Sc2Au2C (R-3m)

Sc2Au2C was derived from Sc2Ag2C (R-3m) by replacing Ag by Au.

How was it computed?
We optimised the atoms and lattice with plane-wave r2SCAN, keeping the symmetry. For comparison we relaxed it with PBEsol.

Computing times, on virtual CPUs of a shared AMD EPYC server
Method | k-points | One run
r2SCAN | 13×13×13 | 92 s on 1 CPU
PBEsol | 13×13×13 | 57 s on 1 CPU
r2SCAN+D3(BJ)+SOC | 13×13×13 | 1.9 min on 2 CPUs
HSE06 | 11×11×11 | 35 s on 12 CPUs
One run is the wall time to compute the 5-atom cell from scratch, at fixed geometry with those k-points, plus any analysis of its bands, orbitals and charges, which differs between methods.

The formation energy's elemental references include diamond-cubic C. The plasma energy is the unscreened one, from the bands' slopes on the Fermi surface, which was sampled on a fine grid of its own, and not on the k-mesh. It is not the plasmon's energy, which is shifted by transitions between bands. Among metals that have been measured, Drude fits to optical data mostly come within 10% of such values for simple and noble metals. They are up to about 40% lower for transition metals and their compounds, and lower still for strongly correlated ones. The mean over directions is a root mean square. Spin-orbit coupling can matter with Au: in tests on metals with 5d elements, it lowered the plasma energy by 5% typically and 17% at most. The product ρλ of resistivity and mean free path follows from the Fermi surface alone, which was sampled on a fine grid of its own, and not on the k-mesh. It assumes one mean free path λ for all electrons, and gives neither ρ nor λ by itself. The smaller it is, the less resistivity a thin film's or wire's surfaces add. As a guide to real films it is rough: among metals that have been measured, fits to resistivity against thickness match it for some, and are larger for most, at times tenfold. The mean over directions is a harmonic one. Spin-orbit coupling can matter with Au: in tests on W and Pt, it raised ρλ by 10 to 25%.

Where are the atoms?
data_Sc2Au2C
_symmetry_space_group_name_H-M 'R-3m'
_symmetry_Int_Tables_number 166
_cell_length_a 3.332
_cell_length_b 3.332
_cell_length_c 26.759
_cell_angle_alpha 90
_cell_angle_beta 90
_cell_angle_gamma 120
loop_
_atom_site_label
_atom_site_fract_x
_atom_site_fract_y
_atom_site_fract_z
C1 0 0 0
Sc1 0 0 0.3798
Au1 0 0 0.1262

What does the calculation predict?
Method | Formation energy (eV/atom) | Volume per atom (Å³) | Drude plasma energy (mean over directions), in eV | Resistivity times mean free path, ρλ (mean over directions), in 10⁻¹⁶ Ω m²
r2SCAN | −0.636 | 17.16 | 3.23 | 29.4
PBEsol | −0.517 | 16.58 | 3.26 | 25.7

It has no band gap in r2SCAN. It has none in HSE06 either.

What is known of its stability?
At 0 K, PBEsol finds an imaginary vibration in a supercell of 625 atoms, which may only come from too few k-points.